Computed properties of Cr2CoGa (Fm-3m)

This crystal was built from Fe2CoGa (Fm-3m) by replacing Fe by Cr.

Structure relaxed by PBE in the program VASP. Relaxed separately: the machine-learned potential PET-OMat-S.

Computing times, on virtual CPUs of a shared server
Method | k-points | One run
PBE (VASP) | 12×12×12 | 2 min on 1 CPU
PET-OMat-S | n/a | under 1 s on 1 CPU
One run is the wall time to compute the 4-atom cell from scratch, at fixed geometry with those k-points, plus any analysis of its bands, orbitals and charges, which differs between methods.

A machine-learned potential finds that this structure, once disturbed, distorts and gains at least 198 meV per atom. The density of states is a broadened average over interpolated bands, and can be 20% or more from the value at the Fermi level itself. The Fermi velocity is from interpolated bands, which at times puts it 10 to 20% too low. Bulk Cr2CoGa was computed with parallel spins. At its relaxed geometry under PBE, the lower of two antiparallel starts ends about 25 meV per magnetic atom higher, and no other order was tried.

The crystal is cubic, Fm-3m (No. 225), with a = 5.891 Å. Its sites are Cr 8c (1/4, 1/4, 1/4); Co 4a (0, 0, 0); Ga 4b (0, 0, 1/2).

At 0 K, PET-OMat-S finds it unstable, with imaginary vibration in a supercell of 32 atoms (down to 44i cm⁻¹). In PBE it is unstable against its elements.

Property | PBE | PET-OMat-S
Formation energy (eV/atom) | 0.163 | 0.149
Spin moment per atom (μB) | 1.44 | n/a
Volume per atom (Å³) | 12.78 | 12.62
Bulk modulus (GPa) | n/a | 158
Density of states at E_F (states/eV per atom) | 1.13 | n/a
Mean Fermi velocity (10⁵ m/s) | 1.9 | n/a

It has no band gap in PBE, and the states at the Fermi level are mainly Cr d and Co d. In Quantum ESPRESSO, PBE converged to another spin state.